Relaxed structures: Sc3Te4

Films of Sc3Te4 with (110) faces were cut to different thicknesses. Each has the bulk's composition, and bare surfaces. The in-plane lattice was held at the bulk's, and all atoms relaxed.

The (110) surface of Sc3Te4 (C2/m), 3.9 Å film, relaxed in r2SCAN:
7
Lattice="7.2364 0.0067 0 -3.581 7.082 0 0 0 15.8881" pbc="T T F"
Te -1.987 6.332 6.531
Te 1.644 3.103 6.563
Sc 0.002 1.19 7.944
Sc 3.638 4.551 7.95
Sc 0.021 4.917 7.938
Te 2.015 6.365 9.325
Te 5.645 3.136 9.357

The (110) surface of Sc3Te4 (C2/m), 3.9 Å film, relaxed in PBEsol:
7
Lattice="7.1003 0 0 -3.5202 6.9899 0 0 0 15.8881" pbc="T T F"
Te -1.932 6.273 6.532
Te 1.621 3.046 6.552
Sc 0 1.174 7.944
Sc 3.565 4.503 7.946
Sc 0.016 4.834 7.942
Te 1.96 6.291 9.336
Te 5.513 3.064 9.356

The (110) surface of Sc3Te4 (C2/m), 7.8 Å film, relaxed in r2SCAN:
14
Lattice="7.2364 0.0067 0 -3.581 7.082 0 0 0 19.7642" pbc="T T F"
Te -2.47 6.148 6.384
Te 1.997 3.145 6.812
Sc -0.089 4.94 7.279
Sc 0.211 1.245 8.043
Te 1.311 6.964 8.578
Sc 3.436 4.928 8.659
Te -1.259 3.502 9.362
Te 1.264 0.067 10.402
Sc 0.224 5.73 11.105
Te 2.349 3.693 11.186
Sc -0.207 2.324 11.721
Sc 3.749 5.717 12.485
Te 5.244 0.43 12.953
Te -1.107 4.503 13.381

The (110) surface of Sc3Te4 (C2/m), 7.8 Å film, relaxed in PBEsol:
14
Lattice="7.1003 0 0 -3.5202 6.9899 0 0 0 19.7642" pbc="T T F"
Te -2.424 6.103 6.423
Te 1.998 3.114 6.841
Sc -0.083 4.881 7.317
Sc 0.203 1.255 8.059
Te 1.258 6.92 8.615
Sc 3.36 4.894 8.693
Te -1.252 3.459 9.384
Te 1.253 0.062 10.38
Te 2.323 3.591 11.15
Sc 0.221 5.616 11.071
Sc -0.202 2.266 11.705
Sc 3.664 5.63 12.447
Te 5.104 0.406 12.923
Te -1.095 4.407 13.341

The (110) surface of Sc3Te4 (C2/m), 11.6 Å film, relaxed in r2SCAN:
21
Lattice="7.2364 0.0067 0 -3.581 7.082 0 0 0 23.6404" pbc="T T F"
Te -2.488 6.128 6.346
Te 2.007 3.126 6.795
Sc -0.112 4.9 7.232
Sc 0.229 1.233 8.017
Te 1.293 6.98 8.4
Sc 3.419 4.937 8.659
Te -1.253 3.473 9.358
Te 1.175 0.063 10.385
Sc 0.173 5.715 10.837
Te 2.415 3.932 11.224
Sc 0.003 2.379 11.82
Te 4.827 0.833 12.417
Sc 3.489 6.132 12.803
Te -1.169 4.696 13.256
Te 1.259 1.285 14.283
Sc 0.242 6.91 14.982
Te 2.368 4.867 15.24
Sc -0.223 3.526 15.623
Sc -3.463 6.94 16.408
Te 5.236 1.64 16.846
Te -1.086 5.712 17.294

The (110) surface of Sc3Te4 (C2/m), 11.6 Å film, relaxed in PBEsol:
21
Lattice="7.1003 0 0 -3.5202 6.9899 0 0 0 23.6404" pbc="T T F"
Te -2.439 6.088 6.418
Te 2.017 3.106 6.869
Sc -0.105 4.84 7.31
Sc 0.229 1.248 8.073
Te 1.245 6.933 8.475
Sc 3.355 4.916 8.732
Te -1.258 3.423 9.413
Te 1.181 0.077 10.409
Sc 0.178 5.619 10.86
Te 2.401 3.842 11.253
Sc 0.001 2.347 11.82
Te 4.701 0.852 12.387
Sc 3.403 6.066 12.781
Te -1.179 4.617 13.232
Te 1.26 1.271 14.227
Sc 0.227 6.768 14.908
Te 2.337 4.751 15.165
Sc -0.227 3.447 15.568
Sc -3.413 6.844 16.33
Te 5.085 1.588 16.772
Te -1.079 5.597 17.222
